Trigonal Al4SeS3 from first principles

This crystal was built from Ga4SeS3 (P3m1; itself made from GaS by substitution) by replacing Ga by Al, then rearranging the S and Se atoms into a pattern of space group P-3m1.

How was it computed?
The geometry is from PBE+D3(BJ) (ABINIT, 16 Ha cutoff) under symmetry constraints.

Computing times, on virtual CPUs of a shared server
Method | k-points | One run
PBE+D3(BJ) (ABINIT) | 9×9×1 | 2.5 min on 6 CPUs
One run is the wall time to compute the 16-atom cell from scratch, at fixed geometry with those k-points, plus any analysis of its bands, orbitals and charges, which differs between methods.

The formation energy's elemental references include the S8 molecule.

Where are the atoms?
The crystal is trigonal (P-3m1). Its primitive cell in extended XYZ format, in Å:
16
Lattice="3.1105 -1.7959 0 -3.1105 -1.7959 0 0 0 -31.7973" pbc="T T T"
S 1.037 -1.796 -14.321
S 1.037 -1.796 -30.216
S 0 0 -6.252
S 1.037 -1.796 -25.546
S 0 0 -1.581
S 0 0 -17.477
Se 0 0 -22.33
Se 1.037 -1.796 -9.467
Al 1.037 -1.796 -5.203
Al 1.037 -1.796 -21.093
Al 0 0 -13.274
Al 0 0 -29.168
Al 0 0 -10.704
Al 0 0 -26.594
Al 1.037 -1.796 -2.629
Al 1.037 -1.796 -18.524

What does the calculation predict?
Method | Band gap (eV) | Formation energy (eV/atom) | Volume per atom (Å³)
PBE+D3(BJ) | 1.27 | −0.856 | 22.20

In PBE+D3(BJ) the gap is indirect; the valence edge is mainly S p and Se p; the conduction edge is mainly S p and Al p.